Relaxed structures: Zn4Hg2Se4TeS

In Zn4Hg2Se4TeS, every Hg atom was replaced by Mg or Pb. Each began in the structure of Zn4Hg2Se4TeS, and the atoms and the lattice relaxed within its symmetry.

Zn4Mg2Se4TeS (Cm), relaxed in r2SCAN:
{"group": "Cm", "cell": {"a": 15.241, "b": 4.078, "c": 9.768, "beta": 105.85}, "sites": [["Mg", "2a", 0.1092, 0, 0.2406], ["Mg", "2a", 0.2748, 0.5, 0.562], ["S", "2a", 0.1484, 0.5, 0.6782], ["Se", "2a", 0.2681, 0, 0.4057], ["Se", "2a", 0.3215, 0, 0.0073], ["Se", "2a", 0.433, 0.5, 0.7374], ["Se", "2a", 0.4797, 0.5, 0.3588], ["Te", "2a", 0.1006, 0.5, 0.058], ["Zn", "2a", 0.0584, 0, 0.6215], ["Zn", "2a", 0.2273, 0.5, 0.9252], ["Zn", "2a", 0.3862, 0, 0.2752], ["Zn", "2a", 0.4411, 0, 0.8818]]}

Zn4Mg2Se4TeS (Cm), relaxed in PBEsol:
{"group": "Cm", "cell": {"a": 15.183, "b": 4.051, "c": 9.718, "beta": 105.98}, "sites": [["Mg", "2a", 0.1087, 0, 0.2411], ["Mg", "2a", 0.2744, 0.5, 0.5626], ["S", "2a", 0.1474, 0.5, 0.6782], ["Se", "2a", 0.2689, 0, 0.4049], ["Se", "2a", 0.3216, 0, 0.0069], ["Se", "2a", 0.4335, 0.5, 0.7383], ["Se", "2a", 0.479, 0.5, 0.3595], ["Te", "2a", 0.1014, 0.5, 0.0573], ["Zn", "2a", 0.0583, 0, 0.622], ["Zn", "2a", 0.2276, 0.5, 0.9244], ["Zn", "2a", 0.3862, 0, 0.2742], ["Zn", "2a", 0.4414, 0, 0.8823]]}

Zn4Mg2Se4TeS (Cm), relaxed in HSE06:
{"group": "Cm", "cell": {"a": 15.289, "b": 4.097, "c": 9.807, "beta": 105.74}, "sites": [["Mg", "2a", 0.1094, 0, 0.2401], ["Mg", "2a", 0.2748, 0.5, 0.5617], ["S", "2a", 0.149, 0.5, 0.6782], ["Se", "2a", 0.2677, 0, 0.4061], ["Se", "2a", 0.3211, 0, 0.0078], ["Se", "2a", 0.4327, 0.5, 0.7369], ["Se", "2a", 0.4802, 0.5, 0.3585], ["Te", "2a", 0.1002, 0.5, 0.0587], ["Zn", "2a", 0.0588, 0, 0.621], ["Zn", "2a", 0.2272, 0.5, 0.9256], ["Zn", "2a", 0.3864, 0, 0.2757], ["Zn", "2a", 0.4407, 0, 0.8815]]}

Zn4Pb2Se4TeS (Cm), relaxed in PBEsol:
{"group": "Cm", "cell": {"a": 14.987, "b": 3.987, "c": 12.027, "beta": 115.95}, "sites": [["Pb", "2a", 0.0581, 0, 0.1517], ["Pb", "2a", 0.2157, 0.5, 0.5214], ["S", "2a", 0.1435, 0.5, 0.7198], ["Se", "2a", 0.0092, 0, 0.4298], ["Se", "2a", 0.2492, 0, 0.371], ["Se", "2a", 0.361, 0, 0.9873], ["Se", "2a", 0.4149, 0.5, 0.7164], ["Te", "2a", 0.1278, 0.5, 0.0235], ["Zn", "2a", 0.0553, 0, 0.6618], ["Zn", "2a", 0.2575, 0.5, 0.9216], ["Zn", "2a", 0.4138, 0, 0.3993], ["Zn", "2a", 0.4423, 0, 0.8483]]}

Zn4Pb2Se4TeS (Cm), relaxed in HSE06:
{"group": "Cm", "cell": {"a": 15.252, "b": 4.043, "c": 12.322, "beta": 116.18}, "sites": [["Pb", "2a", 0.0642, 0, 0.149], ["Pb", "2a", 0.2184, 0.5, 0.5247], ["S", "2a", 0.142, 0.5, 0.7188], ["Se", "2a", 0.0044, 0, 0.4331], ["Se", "2a", 0.2475, 0, 0.3752], ["Se", "2a", 0.3599, 0, 0.9818], ["Se", "2a", 0.4158, 0.5, 0.7177], ["Te", "2a", 0.129, 0.5, 0.0227], ["Zn", "2a", 0.0551, 0, 0.6622], ["Zn", "2a", 0.2584, 0.5, 0.9165], ["Zn", "2a", 0.4111, 0, 0.4021], ["Zn", "2a", 0.4425, 0, 0.848]]}

Zn4Pb2Se4TeS (Cm), held on the lattice of Zn4Hg2Se4TeS, relaxed in r2SCAN:
{"group": "Cm", "cell": {"a": 15.471, "b": 4.111, "c": 9.91, "beta": 106.34}, "sites": [["Pb", "2a", 0.0484, 0, 0.1797], ["Pb", "2a", 0.2893, 0.5, 0.5509], ["S", "2a", 0.1475, 0.5, 0.6809], ["Se", "2a", 0.2264, 0, 0.3589], ["Se", "2a", 0.3411, 0, 0.0106], ["Se", "2a", 0.4452, 0.5, 0.3996], ["Se", "2a", 0.4601, 0.5, 0.7798], ["Te", "2a", 0.138, 0.5, 0.0572], ["Zn", "2a", 0.0658, 0, 0.6421], ["Zn", "2a", 0.2512, 0.5, 0.9065], ["Zn", "2a", 0.3645, 0, 0.2811], ["Zn", "2a", 0.4708, 0, 0.9045]]}

Zn4Pb2Se4TeS (Cm), held on the lattice of Zn4Hg2Se4TeS, relaxed in PBEsol:
{"group": "Cm", "cell": {"a": 15.36, "b": 4.081, "c": 9.841, "beta": 106.24}, "sites": [["Pb", "2a", 0.0401, 0, 0.1689], ["Pb", "2a", 0.2896, 0.5, 0.549], ["S", "2a", 0.1481, 0.5, 0.6796], ["Se", "2a", 0.2217, 0, 0.358], ["Se", "2a", 0.3423, 0, 0.0115], ["Se", "2a", 0.4458, 0.5, 0.3981], ["Se", "2a", 0.4603, 0.5, 0.7821], ["Te", "2a", 0.1446, 0.5, 0.0668], ["Zn", "2a", 0.0662, 0, 0.6423], ["Zn", "2a", 0.2518, 0.5, 0.9041], ["Zn", "2a", 0.3612, 0, 0.2814], ["Zn", "2a", 0.4765, 0, 0.9099]]}

Zn4Pb2Se4TeS (Cm), held on the lattice of Zn4Hg2Se4TeS, relaxed in HSE06:
{"group": "Cm", "cell": {"a": 15.496, "b": 4.137, "c": 9.941, "beta": 106.02}, "sites": [["Pb", "2a", 0.0491, 0, 0.1796], ["Pb", "2a", 0.2891, 0.5, 0.5466], ["S", "2a", 0.1491, 0.5, 0.6824], ["Se", "2a", 0.2257, 0, 0.3576], ["Se", "2a", 0.3412, 0, 0.0122], ["Se", "2a", 0.4451, 0.5, 0.4001], ["Se", "2a", 0.4581, 0.5, 0.7789], ["Te", "2a", 0.1368, 0.5, 0.0573], ["Zn", "2a", 0.0665, 0, 0.6439], ["Zn", "2a", 0.2522, 0.5, 0.9079], ["Zn", "2a", 0.3651, 0, 0.2814], ["Zn", "2a", 0.4703, 0, 0.9036]]}
